Tetragonal Hf4TiBN4 from first principles

This crystal was derived from Hf5BN4 (I4/m) by replacing 20% of the Hf by Zr in an ordered pattern, then replacing Zr by Ti.

How was it computed?
VASP relaxed the cell in r2SCAN, with PBE PAW potentials (B, N, Ti_sv, Hf_pv), a 520 eV cutoff, Gaussian smearing of 0.1 eV. That geometry also served for RPA@r2SCAN (VASP). A copy was also relaxed with the machine-learned potential MACE-MPA-0.

Computing times, on virtual CPUs of a shared Intel Xeon server
Method | k-points | One run
r2SCAN (VASP) | 8×8×8 | not given
r2SCAN (GPAW) | 8×8×8 | 6.7 min on 8 CPUs
revTPSS (VASP) | 8×8×8 | not given
SCAN+rVV10 (VASP) | 8×8×8 | not given
RPA@r2SCAN (VASP) | n/a | not given
MACE-MPA-0 | n/a | under 1 s on 1 CPU
One run is the wall time to compute the 10-atom cell from scratch, at fixed geometry with those k-points, plus any analysis of its bands, orbitals and charges, which differs between methods. The RPA's time for a cell covers about twenty starts of its program, on the primitive cell and several k-meshes, which count as one run.

The RPA's numerical error is about 5 meV per atom in a crystal with a clear gap and 15 in one without, or at times three times that, so it doesn't resolve smaller differences. The density of states is a broadened average over interpolated bands, and can be 20% or more from the value at the Fermi level itself.

What does the calculation predict?
Property | r2SCAN | RPA@r2SCAN | MACE-MPA-0
Formation energy (eV/atom) | −1.773 | −1.579 | −1.623
Volume per atom (Å³) | 11.60 | n/a | 11.61
Bulk modulus (GPa) | n/a | n/a | 263
Density of states at E_F (states/eV per atom) | 0.27 | n/a | n/a

It has no band gap in r2SCAN, and the states at the Fermi level are mainly Hf d and Ti d. Local-orbital vdW-DF2 in the program SIESTA disagrees on the volume per atom, giving 12.46 Å³.

What is known of its stability?
At 0 K, MACE-MPA-0 finds no imaginary vibration in a supercell of 80 atoms.

Where are the atoms?
The crystal is tetragonal (I4/m). Its primitive cell in extended XYZ format, in Å:
10
Lattice="-3.5987 3.5987 2.2393 3.5987 -3.5987 2.2393 3.5987 3.5987 -2.2393" pbc="T T T"
B 0 0 2.239
N 5.023 0.737 0
N -1.424 2.862 2.239
N 0.737 2.174 0
N 2.862 1.424 2.239
Ti 0 0 0
Hf 2.873 1.447 0
Hf 0.726 2.152 2.239
Hf 1.447 4.324 0
Hf 2.152 -0.726 2.239